Ta5V (Cmmm)

Ta5V was modelled from Ta5W (Cmmm) by replacing W by V.

How was it computed?
Our DFT code relaxed the cell in r2SCAN, with our DFT code's soft PAW datasets, plane waves to 500 eV, Gaussian smearing of 0.1 eV. A copy was also relaxed with PBEsol (our DFT code).

Computing times, on virtual CPUs of a shared AMD EPYC server
Method | k-points | One run
r2SCAN (our DFT code) | 9×9×13 | 82 s on 1 CPU
PBEsol (our DFT code) | 9×9×13 | 52 s on 1 CPU
MS-PBEl (VASP) | 9×9×13 | not given
LAK (VASP) | 9×9×13 | not given
PBEsol+DMFT (w2dynamics) | 10×8×8 | not given
One run is the wall time to compute the 6-atom cell from scratch, at fixed geometry with those k-points, plus any analysis of its bands, orbitals and charges, which differs between methods. DMFT's k-points and times are for primitive cells, which can have fewer atoms, and one run covers its bands and all the iterations of its loop.

The plasma energy is the unscreened one, from the bands' slopes on the Fermi surface, which was sampled on a fine grid of its own, and not on the k-mesh. It is not the plasmon's energy, which is shifted by transitions between bands. Among metals that have been measured, Drude fits to optical data mostly come within 10% of such values for simple and noble metals. They are up to about 40% lower for transition metals and their compounds, and lower still for strongly correlated ones. The mean over directions is a root mean square. Spin-orbit coupling can matter with Ta: in tests on metals with 5d elements, it lowered the plasma energy by 5% typically and 17% at most. The resistivity is only the part that phonons cause in a perfect, ordered crystal, by the Boltzmann equation with harmonic phonons and no thermal expansion. In tests, half of 74 compounds measured 1.1 to 2 times r2SCAN's value, or 1.2 to 2.1 times PBEsol's, in part from their defects. A quarter measured more, carbides often several times as much, and a few about a third less than was computed. Spin-orbit coupling is left out, and can matter with Ta: in tests with Ta, W, Re, Ir and Pt, leaving it out put the resistivity 4 to 36% low. With a mean free path under about 3 nm a real metal's resistivity begins to saturate. That is left out, and may be why PBEsol puts titanium's and vanadium's about 25% high. Vanadium's is 60% high in r2SCAN, which makes its coupling too strong. The mean over directions is the inverse of the mean conductivity, and is near a polycrystal's value.

Where are the atoms?
The crystal is orthorhombic (Cmmm). Its primitive cell in POSCAR format:
Ta5V
1.0
2.3117 -6.8861 0
2.3117 6.8861 0
0 0 3.2657
Ta V
5 1
Direct
0 0 0
0.659 0.341 0
0.341 0.659 0
0.8327 0.1673 0.5
0.1673 0.8327 0.5
0.5 0.5 0.5

What does the calculation predict?
Formation energy (eV/atom): r2SCAN gives 0.036, PBEsol gives 0.037
Volume per atom (Å³): r2SCAN gives 17.33, PBEsol gives 16.95
Resistivity from phonons at 300 K (mean over directions), in μΩ cm: r2SCAN gives 24.2, PBEsol gives 20.3
Drude plasma energy (mean over directions), in eV: r2SCAN gives 7.13, PBEsol gives 7.47

It has no band gap in r2SCAN, and the states at the Fermi level are mainly Ta d and V d. Dynamical mean-field theory (PBEsol+DMFT in w2dynamics; U = 4.9 eV and J = 0.64 eV on V d) describes the paramagnet at 600 K. Such results depend on U and J. The paramagnet is a Fermi liquid. It has a mass enhancement of 1.1 and no large unscreened d moment.

What is known of its stability?
At 0 K, r2SCAN finds no imaginary vibration in a supercell of 216 atoms. In r2SCAN it is unstable against its elements.